Relaxed structures: In2GaAl3N6

In In2GaAl3N6, every In atom was replaced by Sc or Y. Each began in the structure of In2GaAl3N6, and the atoms and the lattice relaxed within its symmetry.

Sc2GaAl3N6 (Cm), relaxed in PBE (VASP):
{"group": "Cm", "cell": {"a": 11.793, "b": 3.271, "c": 7.667, "beta": 102.63}, "sites": [["Al", "2a", 0.0521, 0.5, 0.1136], ["Al", "2a", 0.3886, 0.5, 0.7759], ["Al", "2a", 0.443, 0.5, 0.381], ["Ga", "2a", 0.2837, 0, 0.0594], ["N", "2a", 0.0038, 0, 0.6328], ["N", "2a", 0.0615, 0, 0.2477], ["N", "2a", 0.1869, 0.5, 0.0074], ["N", "2a", 0.2438, 0.5, 0.6114], ["N", "2a", 0.3595, 0, 0.3142], ["N", "2a", 0.414, 0, 0.9189], ["Sc", "2a", 0.103, 0.5, 0.7342], ["Sc", "2a", 0.2201, 0, 0.4435]]}

Y2GaAl3N6 (Cm), relaxed in PBE (VASP):
{"group": "Cm", "cell": {"a": 12.233, "b": 3.356, "c": 7.821, "beta": 102.81}, "sites": [["Al", "2a", 0.0482, 0.5, 0.1172], ["Al", "2a", 0.3857, 0.5, 0.7739], ["Al", "2a", 0.4456, 0.5, 0.3733], ["Ga", "2a", 0.2873, 0, 0.0612], ["N", "2a", 0.0568, 0, 0.2403], ["N", "2a", 0.1909, 0.5, 0.0317], ["N", "2a", 0.2446, 0.5, 0.6204], ["N", "2a", 0.3706, 0, 0.3047], ["N", "2a", 0.4156, 0, 0.9158], ["N", "2a", 0.4918, 0.5, 0.6238], ["Y", "2a", 0.0977, 0.5, 0.7425], ["Y", "2a", 0.2252, 0, 0.4351]]}

Y2GaAl3N6 (Cm), held on the lattice of In2GaAl3N6, relaxed in PBE (VASP):
{"group": "Cm", "cell": {"a": 12.145, "b": 3.272, "c": 7.776, "beta": 104.67}, "sites": [["Al", "2a", 0.0504, 0.5, 0.1184], ["Al", "2a", 0.3835, 0.5, 0.7778], ["Al", "2a", 0.4491, 0.5, 0.3705], ["Ga", "2a", 0.2867, 0, 0.0575], ["N", "2a", 0.0618, 0, 0.2451], ["N", "2a", 0.1893, 0.5, 0.0303], ["N", "2a", 0.24, 0.5, 0.623], ["N", "2a", 0.3738, 0, 0.2999], ["N", "2a", 0.4144, 0, 0.9185], ["N", "2a", 0.4828, 0.5, 0.6224], ["Y", "2a", 0.0948, 0.5, 0.7394], ["Y", "2a", 0.2333, 0, 0.4373]]}
